Relaxed structures: NbSn2S6

A uniaxial stress strained NbSn2S6 along [001]. Positive strain is tensile. Indices refer to the conventional cell of the ordered crystal (C2/m). The atoms and the rest of the lattice relaxed, so that the only stress is the imposed one.

NbSn2S6 (C2/m), relaxed in r2SCAN+D3(BJ) (VASP):
{"group": "C2/m", "cell": {"a": 13.265, "b": 3.552, "c": 8.707, "beta": 103.27}, "sites": [["Nb", "2a", 0, 0, 0], ["S", "4i", 0.0294, 0.5, 0.8131], ["S", "4i", 0.1382, 0, 0.5323], ["S", "4i", 0.1858, 0, 0.1326], ["Sn", "4i", 0.1645, 0.5, 0.3371]]}

NbSn2S6 (C2/m), relaxed in rev-vdW-DF2 (VASP):
{"group": "C2/m", "cell": {"a": 13.157, "b": 3.566, "c": 8.691, "beta": 102.06}, "sites": [["Nb", "2a", 0, 0, 0], ["S", "4i", 0.0321, 0.5, 0.8136], ["S", "4i", 0.1358, 0, 0.5357], ["S", "4i", 0.1863, 0, 0.1277], ["Sn", "4i", 0.1643, 0.5, 0.3372]]}

NbSn2S6 (C2/m), -3% uniaxial strain along [001], relaxed in r2SCAN+D3(BJ) (VASP):
{"group": "C2/m", "cell": {"a": 13.472, "b": 3.563, "c": 8.445, "beta": 102.28}, "sites": [["Nb", "2a", 0, 0, 0], ["S", "4i", 0.0263, 0.5, 0.8057], ["S", "4i", 0.141, 0, 0.5392], ["S", "4i", 0.1831, 0, 0.1251], ["Sn", "4i", 0.1648, 0.5, 0.337]]}

NbSn2S6 (C2/m), -3% uniaxial strain along [001], relaxed in rev-vdW-DF2 (VASP):
{"group": "C2/m", "cell": {"a": 13.336, "b": 3.581, "c": 8.43, "beta": 101.05}, "sites": [["Nb", "2a", 0, 0, 0], ["S", "4i", 0.0293, 0.5, 0.8066], ["S", "4i", 0.1382, 0, 0.542], ["S", "4i", 0.184, 0, 0.1204], ["Sn", "4i", 0.1645, 0.5, 0.3371]]}

NbSn2S6 (C2/m), -1.5% uniaxial strain along [001], relaxed in r2SCAN+D3(BJ) (VASP):
{"group": "C2/m", "cell": {"a": 13.339, "b": 3.558, "c": 8.576, "beta": 102.69}, "sites": [["Nb", "2a", 0, 0, 0], ["S", "4i", 0.0281, 0.5, 0.8095], ["S", "4i", 0.1394, 0, 0.5357], ["S", "4i", 0.1847, 0, 0.1289], ["Sn", "4i", 0.1646, 0.5, 0.337]]}

NbSn2S6 (C2/m), -1.5% uniaxial strain along [001], relaxed in rev-vdW-DF2 (VASP):
{"group": "C2/m", "cell": {"a": 13.227, "b": 3.574, "c": 8.561, "beta": 101.51}, "sites": [["Nb", "2a", 0, 0, 0], ["S", "4i", 0.0309, 0.5, 0.8102], ["S", "4i", 0.1367, 0, 0.5387], ["S", "4i", 0.1853, 0, 0.1241], ["Sn", "4i", 0.1644, 0.5, 0.3371]]}

NbSn2S6 (C2/m), +1.5% uniaxial strain along [001], relaxed in r2SCAN+D3(BJ) (VASP):
{"group": "C2/m", "cell": {"a": 13.224, "b": 3.548, "c": 8.839, "beta": 103.96}, "sites": [["Nb", "2a", 0, 0, 0], ["S", "4i", 0.0303, 0.5, 0.8165], ["S", "4i", 0.1374, 0, 0.5291], ["S", "4i", 0.1866, 0, 0.1361], ["Sn", "4i", 0.1645, 0.5, 0.3371]]}

NbSn2S6 (C2/m), +1.5% uniaxial strain along [001], relaxed in rev-vdW-DF2 (VASP):
{"group": "C2/m", "cell": {"a": 13.13, "b": 3.56, "c": 8.822, "beta": 102.78}, "sites": [["Nb", "2a", 0, 0, 0], ["S", "4i", 0.0329, 0.5, 0.8169], ["S", "4i", 0.1351, 0, 0.5326], ["S", "4i", 0.187, 0, 0.1312], ["Sn", "4i", 0.1642, 0.5, 0.3372]]}

NbSn2S6 (C2/m), +3% uniaxial strain along [001], relaxed in r2SCAN+D3(BJ) (VASP):
{"group": "C2/m", "cell": {"a": 13.213, "b": 3.544, "c": 8.97, "beta": 104.75}, "sites": [["Nb", "2a", 0, 0, 0], ["S", "4i", 0.031, 0.5, 0.8199], ["S", "4i", 0.1367, 0, 0.5257], ["S", "4i", 0.1872, 0, 0.1394], ["Sn", "4i", 0.1644, 0.5, 0.337]]}

NbSn2S6 (C2/m), +3% uniaxial strain along [001], relaxed in rev-vdW-DF2 (VASP):
{"group": "C2/m", "cell": {"a": 13.123, "b": 3.556, "c": 8.952, "beta": 103.58}, "sites": [["Nb", "2a", 0, 0, 0], ["S", "4i", 0.0335, 0.5, 0.8202], ["S", "4i", 0.1346, 0, 0.5294], ["S", "4i", 0.1875, 0, 0.1346], ["Sn", "4i", 0.1641, 0.5, 0.3373]]}

NbSn2S6 (C2/m), +3% uniaxial strain along [001], other dimensions held, relaxed in r2SCAN+D3(BJ) (VASP):
{"group": "C2/m", "cell": {"a": 13.282, "b": 3.552, "c": 8.968, "beta": 103.62}, "sites": [["Nb", "2a", 0, 0, 0], ["S", "4i", 0.03, 0.5, 0.8188], ["S", "4i", 0.1378, 0, 0.5273], ["S", "4i", 0.1855, 0, 0.1377], ["Sn", "4i", 0.1644, 0.5, 0.3372]]}

NbSn2S6 (C2/m), +3% uniaxial strain along [001], other dimensions held, relaxed in rev-vdW-DF2 (VASP):
{"group": "C2/m", "cell": {"a": 13.175, "b": 3.566, "c": 8.952, "beta": 102.42}, "sites": [["Nb", "2a", 0, 0, 0], ["S", "4i", 0.0328, 0.5, 0.8194], ["S", "4i", 0.1356, 0, 0.531], ["S", "4i", 0.1858, 0, 0.133], ["Sn", "4i", 0.1641, 0.5, 0.3374]]}
